Relaxed structures: Ti2WAl

In Ti2WAl, a fraction x of the Ti atoms was replaced by Nb. Every composition used one cell of 8 atoms with 4 of these sites, and the atoms and the lattice relaxed.

Ti2WAl (P4/mmm), relaxed in rMS-RPBEl (VASP):
{"group": "P4/mmm", "cell": {"a": 3.254, "c": 6.119}, "sites": [["Al", "1d", 0.5, 0.5, 0.5], ["Ti", "2g", 0, 0, 0.237], ["W", "1c", 0.5, 0.5, 0]]}

Ti2WAl (P4/mmm), relaxed in optB88-vdW (CP2K):
{"group": "P4/mmm", "cell": {"a": 3.258, "c": 6.107}, "sites": [["Al", "1d", 0.5, 0.5, 0.5], ["Ti", "2g", 0, 0, 0.237], ["W", "1c", 0.5, 0.5, 0]]}

Ti3NbW2Al2 (I4mm), relaxed in PBEsol (our DFT code):
{"group": "I4mm", "cell": {"a": 4.589, "c": 12.124}, "sites": [["Al", "4b", 0, 0.5, 0.2513], ["Nb", "2a", 0, 0, 0.12], ["Ti", "2a", 0, 0, 0.3797], ["Ti", "2a", 0, 0, 0.6187], ["Ti", "2a", 0, 0, 0.8805], ["W", "4b", 0, 0.5, 0.4993]]}

Ti3NbW2Al2 (I4mm), relaxed in rMS-RPBEl (VASP):
{"group": "I4mm", "cell": {"a": 4.623, "c": 12.238}, "sites": [["Al", "4b", 0, 0.5, 0.2509], ["Nb", "2a", 0, 0, 0.1193], ["Ti", "2a", 0, 0, 0.3798], ["Ti", "2a", 0, 0, 0.6189], ["Ti", "2a", 0, 0, 0.8807], ["W", "4b", 0, 0.5, 0.4997]]}

TiNbWAl (I4/mmm), relaxed in PBEsol (our DFT code):
{"group": "I4/mmm", "cell": {"a": 4.608, "c": 12.176}, "sites": [["Al", "4c", 0, 0.5, 0], ["Nb", "4e", 0, 0, 0.1292], ["Ti", "4e", 0, 0, 0.3702], ["W", "4d", 0, 0.5, 0.25]]}

TiNbWAl (I4/mmm), relaxed in rMS-RPBEl (VASP):
{"group": "I4/mmm", "cell": {"a": 4.637, "c": 12.284}, "sites": [["Al", "4c", 0, 0.5, 0], ["Nb", "4e", 0, 0, 0.1297], ["Ti", "4e", 0, 0, 0.37], ["W", "4d", 0, 0.5, 0.25]]}

TiNbWAl (I4/mmm), relaxed in HSE06 (our DFT code):
{"group": "I4/mmm", "cell": {"a": 4.629, "c": 12.234}, "sites": [["Al", "4c", 0, 0.5, 0], ["Nb", "4e", 0, 0, 0.1296], ["Ti", "4e", 0, 0, 0.3696], ["W", "4d", 0, 0.5, 0.25]]}

TiNbWAl (I4/mmm), relaxed in optB88-vdW (CP2K):
{"group": "I4/mmm", "cell": {"a": 4.661, "c": 12.289}, "sites": [["Al", "4c", 0, 0.5, 0], ["Nb", "4e", 0, 0, 0.129], ["Ti", "4e", 0, 0, 0.3705], ["W", "4d", 0, 0.5, 0.25]]}

TiNb3W2Al2 (I4mm), relaxed in PBEsol (our DFT code):
{"group": "I4mm", "cell": {"a": 4.637, "c": 12.171}, "sites": [["Al", "4b", 0, 0.5, 0.2508], ["Nb", "2a", 0, 0, 0.1219], ["Nb", "2a", 0, 0, 0.6214], ["Nb", "2a", 0, 0, 0.8779], ["Ti", "2a", 0, 0, 0.3793], ["W", "4b", 0, 0.5, 0.4989]]}

TiNb3W2Al2 (I4mm), relaxed in rMS-RPBEl (VASP):
{"group": "I4mm", "cell": {"a": 4.662, "c": 12.265}, "sites": [["Al", "4b", 0, 0.5, 0.2505], ["Nb", "2a", 0, 0, 0.1214], ["Nb", "2a", 0, 0, 0.6212], ["Nb", "2a", 0, 0, 0.8786], ["Ti", "2a", 0, 0, 0.3795], ["W", "4b", 0, 0.5, 0.4992]]}

Nb2WAl (P4/mmm), relaxed in rMS-RPBEl (VASP):
{"group": "P4/mmm", "cell": {"a": 3.326, "c": 6.091}, "sites": [["Al", "1d", 0.5, 0.5, 0.5], ["Nb", "2g", 0, 0, 0.2444], ["W", "1c", 0.5, 0.5, 0]]}
